Relaxed structures: AcRhH6

In AcRhH6, every Ac atom was replaced by Al, Sc or Lu. Each began in the structure of AcRhH6, and the atoms and the lattice relaxed within its symmetry.

AcRhH6 (R-3m), relaxed in revTPSS (VASP):
{"group": "R-3m", "cell": {"a": 4.766, "c": 11.946}, "sites": [["Ac", "3a", 0, 0, 0], ["H", "18h", 0.0092, 0.5046, 0.9074], ["Rh", "3b", 0, 0, 0.5]]}

AlRhH6 (R-3m), unstable to distortion according to a learned potential, relaxed in revTPSS (VASP):
{"group": "R-3m", "cell": {"a": 4.028, "c": 11.437}, "sites": [["Al", "3a", 0, 0, 0], ["H", "18h", 0.041, 0.5205, 0.9201], ["Rh", "3b", 0, 0, 0.5]]}

ScRhH6 (R-3m), relaxed in revTPSS (VASP):
{"group": "R-3m", "cell": {"a": 4.182, "c": 11.484}, "sites": [["H", "18h", 0.0324, 0.5162, 0.9186], ["Rh", "3b", 0, 0, 0.5], ["Sc", "3a", 0, 0, 0]]}

LuRhH6 (R-3m), relaxed in revTPSS (VASP) (doubtful: the result may have an error that comes from the set-up or the analysis):
{"group": "R-3m", "cell": {"a": 4.217, "c": 11.2}, "sites": [["H", "18h", 0.038, 0.519, 0.9153], ["Lu", "3a", 0, 0, 0], ["Rh", "3b", 0, 0, 0.5]]}
